Relaxed structures: SnTe3

In SnTe3, one Sn atom in 8 was replaced by As, In or Bi. All runs used one cell of 32 atoms, in which the atoms and the lattice relaxed.

SnTe3 (P4/mmm), relaxed in r2SCAN+SOC:
{"group": "P4/mmm", "cell": {"a": 4.503, "c": 6.411}, "sites": [["Sn", "1a", 0, 0, 0], ["Te", "1b", 0, 0, 0.5], ["Te", "1c", 0.5, 0.5, 0], ["Te", "1d", 0.5, 0.5, 0.5]]}

As substituting for Sn in SnTe3 (P4/mmm), 1 in 8, relaxed in r2SCAN:
{"group": "I4/mmm", "cell": {"a": 12.635, "c": 12.834}, "sites": [["As", "2a", 0, 0, 0], ["Sn", "2b", 0, 0, 0.5], ["Sn", "4c", 0, 0.5, 0], ["Sn", "8h", 0.2483, 0.2483, 0], ["Te", "4d", 0, 0.5, 0.25], ["Te", "4e", 0, 0, 0.2508], ["Te", "8f", 0.25, 0.25, 0.25], ["Te", "8i", 0, 0.2391, 0], ["Te", "8j", 0, 0.2513, 0.5], ["Te", "16n", 0, 0.2479, 0.2528]]}

As substituting for Sn in SnTe3 (P4/mmm), 1 in 8, relaxed in PBEsol:
{"group": "I4/mmm", "cell": {"a": 12.489, "c": 12.647}, "sites": [["As", "2a", 0, 0, 0], ["Sn", "2b", 0, 0, 0.5], ["Sn", "4c", 0, 0.5, 0], ["Sn", "8h", 0.2493, 0.2493, 0], ["Te", "4d", 0, 0.5, 0.25], ["Te", "4e", 0, 0, 0.2477], ["Te", "8f", 0.25, 0.25, 0.25], ["Te", "8i", 0, 0.2398, 0], ["Te", "8j", 0, 0.2511, 0.5], ["Te", "16n", 0, 0.2485, 0.2512]]}

In substituting for Sn in SnTe3 (P4/mmm), 1 in 8, relaxed in r2SCAN:
{"group": "I4/mmm", "cell": {"a": 12.715, "c": 12.814}, "sites": [["In", "2a", 0, 0, 0], ["Sn", "2b", 0, 0, 0.5], ["Sn", "4c", 0, 0.5, 0], ["Sn", "8h", 0.2496, 0.2496, 0.5], ["Te", "4d", 0, 0.5, 0.25], ["Te", "4e", 0, 0, 0.2502], ["Te", "8f", 0.25, 0.25, 0.25], ["Te", "8i", 0, 0.25, 0], ["Te", "8j", 0, 0.2499, 0.5], ["Te", "16n", 0, 0.249, 0.2482]]}

In substituting for Sn in SnTe3 (P4/mmm), 1 in 8, relaxed in PBEsol:
{"group": "I4/mmm", "cell": {"a": 12.559, "c": 12.646}, "sites": [["In", "2a", 0, 0, 0], ["Sn", "2b", 0, 0, 0.5], ["Sn", "4c", 0, 0.5, 0], ["Sn", "8h", 0.2499, 0.2499, 0.5], ["Te", "4d", 0, 0.5, 0.25], ["Te", "4e", 0, 0, 0.2502], ["Te", "8f", 0.25, 0.25, 0.25], ["Te", "8i", 0, 0.2499, 0], ["Te", "8j", 0, 0.2499, 0.5], ["Te", "16n", 0, 0.2492, 0.2488]]}

Bi substituting for Sn in SnTe3 (P4/mmm), 1 in 8, relaxed in r2SCAN:
{"group": "I4/mmm", "cell": {"a": 12.764, "c": 12.784}, "sites": [["Bi", "2a", 0, 0, 0], ["Sn", "2b", 0, 0, 0.5], ["Sn", "4c", 0, 0.5, 0], ["Sn", "8h", 0.249, 0.249, 0.5], ["Te", "4d", 0, 0.5, 0.25], ["Te", "4e", 0, 0, 0.2502], ["Te", "8f", 0.25, 0.25, 0.25], ["Te", "8i", 0, 0.2504, 0], ["Te", "8j", 0, 0.2504, 0.5], ["Te", "16n", 0, 0.2515, 0.2506]]}

Bi substituting for Sn in SnTe3 (P4/mmm), 1 in 8, relaxed in PBEsol:
{"group": "I4/mmm", "cell": {"a": 12.599, "c": 12.631}, "sites": [["Bi", "2a", 0, 0, 0], ["Sn", "2b", 0, 0, 0.5], ["Sn", "4c", 0, 0.5, 0], ["Sn", "8h", 0.2492, 0.2492, 0.5], ["Te", "4d", 0, 0.5, 0.25], ["Te", "4e", 0, 0, 0.2509], ["Te", "8f", 0.25, 0.25, 0.25], ["Te", "8i", 0, 0.2508, 0], ["Te", "8j", 0, 0.2504, 0.5], ["Te", "16n", 0, 0.2509, 0.2507]]}

Bi substituting for Sn in SnTe3 (P4/mmm), 1 in 8, relaxed in r2SCAN+SOC:
{"group": "I4/mmm", "cell": {"a": 12.753, "c": 12.832}, "sites": [["Bi", "2a", 0, 0, 0], ["Sn", "2b", 0, 0, 0.5], ["Sn", "4c", 0, 0.5, 0], ["Sn", "8h", 0.2496, 0.2496, 0.5], ["Te", "4d", 0, 0.5, 0.25], ["Te", "4e", 0, 0, 0.2531], ["Te", "8f", 0.25, 0.25, 0.25], ["Te", "8i", 0, 0.2523, 0], ["Te", "8j", 0, 0.2503, 0.5], ["Te", "16n", 0, 0.2506, 0.2511]]}
